Relaxed structures: La4Au3Li

In La4Au3Li, every Au atom was replaced by Pd or Ag. Each began in the structure of La4Au3Li, and the atoms and the lattice relaxed within its symmetry.

La4Au3Li (Pmm2), relaxed in r2SCAN:
{"group": "Pmm2", "cell": {"a": 4.007, "b": 4.847, "c": 11.559}, "sites": [["Au", "1a", 0, 0, 0.7207], ["Au", "1b", 0, 0.5, 0.5492], ["Au", "1c", 0.5, 0, 0.2099], ["La", "1a", 0, 0, 0.0004], ["La", "1b", 0, 0.5, 0.2813], ["La", "1c", 0.5, 0, 0.5018], ["La", "1d", 0.5, 0.5, 0.7679], ["Li", "1d", 0.5, 0.5, 0.0701]]}

La4Pd3Li (Pmm2), relaxed in PBEsol:
{"group": "Pmm2", "cell": {"a": 3.944, "b": 4.672, "c": 10.918}, "sites": [["La", "1a", 0, 0, 0.9982], ["La", "1b", 0, 0.5, 0.2864], ["La", "1c", 0.5, 0, 0.4997], ["La", "1d", 0.5, 0.5, 0.7653], ["Li", "1d", 0.5, 0.5, 0.0719], ["Pd", "1a", 0, 0, 0.7181], ["Pd", "1b", 0, 0.5, 0.5492], ["Pd", "1c", 0.5, 0, 0.2127]]}

La4Ag3Li (Pmm2), relaxed in PBEsol (doubtful: it relaxed to a cell whose proportions differ from the given one's by over 8%):
{"group": "Pmm2", "cell": {"a": 3.857, "b": 4.824, "c": 11.634}, "sites": [["Ag", "1a", 0, 0, 0.7059], ["Ag", "1b", 0, 0.5, 0.5675], ["Ag", "1c", 0.5, 0, 0.2028], ["La", "1a", 0, 0, 0.9851], ["La", "1b", 0, 0.5, 0.2947], ["La", "1c", 0.5, 0, 0.4875], ["La", "1d", 0.5, 0.5, 0.7831], ["Li", "1d", 0.5, 0.5, 0.0749]]}

La4Pd3Li (Pmm2), held on the lattice of La4Au3Li, relaxed in r2SCAN:
{"group": "Pmm2", "cell": {"a": 4.006, "b": 4.847, "c": 11.561}, "sites": [["La", "1a", 0, 0, 0.0029], ["La", "1b", 0, 0.5, 0.2881], ["La", "1c", 0.5, 0, 0.5067], ["La", "1d", 0.5, 0.5, 0.7591], ["Li", "1d", 0.5, 0.5, 0.0729], ["Pd", "1a", 0, 0, 0.7164], ["Pd", "1b", 0, 0.5, 0.5474], ["Pd", "1c", 0.5, 0, 0.2079]]}

La4Pd3Li (Pmm2), held on the lattice of La4Au3Li, relaxed in PBEsol:
{"group": "Pmm2", "cell": {"a": 3.946, "b": 4.772, "c": 11.358}, "sites": [["La", "1a", 0, 0, 0.0014], ["La", "1b", 0, 0.5, 0.2883], ["La", "1c", 0.5, 0, 0.5043], ["La", "1d", 0.5, 0.5, 0.7606], ["Li", "1d", 0.5, 0.5, 0.0727], ["Pd", "1a", 0, 0, 0.7157], ["Pd", "1b", 0, 0.5, 0.5487], ["Pd", "1c", 0.5, 0, 0.2098]]}
